HfZr3Sb2 (P1)

HfZr3Sb2 was built from Zr2Sb (I4/mmm) by replacing 25% of the Zr by Hf in an ordered pattern.

How was it computed?
We optimised the atoms and lattice with plane-wave r2SCAN. For comparison we relaxed it with the hybrid HSE06, PBEsol and the machine-learned potential MACE-MPA-0.

Computing times, on virtual CPUs of a shared AMD EPYC server
Method | k-points | One run
r2SCAN | 6×6×6 | 5.9 min on 6 CPUs
PBEsol | 6×6×6 | 3.1 min on 2 CPUs
HSE06 | 6×6×6 | 2.9 min on 16 CPUs
MACE-MPA-0 | n/a | under 1 s on 1 CPU
One run is the wall time to compute the 12-atom cell from scratch, at fixed geometry with those k-points, plus any analysis of its bands, orbitals and charges, which differs between methods.

HSE06 tends to make a metal's bands too wide and its moments too large, so a GGA is often nearer to measurement. The density of states is a broadened average over interpolated bands, and can be 20% or more from the value at the Fermi level itself.

Where are the atoms?
The crystal is triclinic (P1). Its primitive cell in fractional coordinates:
a, b, c = 5.847, 5.847, 8.419 Å; α, β, γ = 110.33°, 90.05°, 89.81°
Zr 0.7492 0.2514 0.0006
Zr 0.2507 0.7492 0.0006
Zr 0.7515 0.7514 0.0006
Zr 0.5005 0.6765 0.3524
Zr 0.5007 0.3245 0.6483
Zr 0.9995 0.8237 0.6483
Hf 0.2484 0.2491 0.0007
Hf 0.9995 0.1741 0.3484
Sb 0.0011 0.3591 0.7203
Sb 0.499 0.8624 0.7228
Sb 0.4991 0.1401 0.2785
Sb 0.0009 0.6385 0.2786

What is known of its stability?
At 0 K, r2SCAN finds no imaginary vibration at the zone centre.

What does the calculation predict?
Property | Method and value
Formation energy (eV/atom) | r2SCAN gives −0.691, HSE06 gives −0.719, PBEsol gives −0.662, MACE-MPA-0 gives −0.591
Volume per atom (Å³) | r2SCAN gives 22.49, HSE06 gives 22.26, PBEsol gives 21.81, MACE-MPA-0 gives 22.43
Bulk modulus (GPa) | PBEsol gives 119, MACE-MPA-0 gives 115
Density of states within 0.4 eV of E_F (states/eV per atom) | r2SCAN gives 0.63, HSE06 gives 0.51, PBEsol gives 0.67

It has no band gap in r2SCAN, and the states at the Fermi level are mainly Zr d and Hf d. It has none in HSE06 either.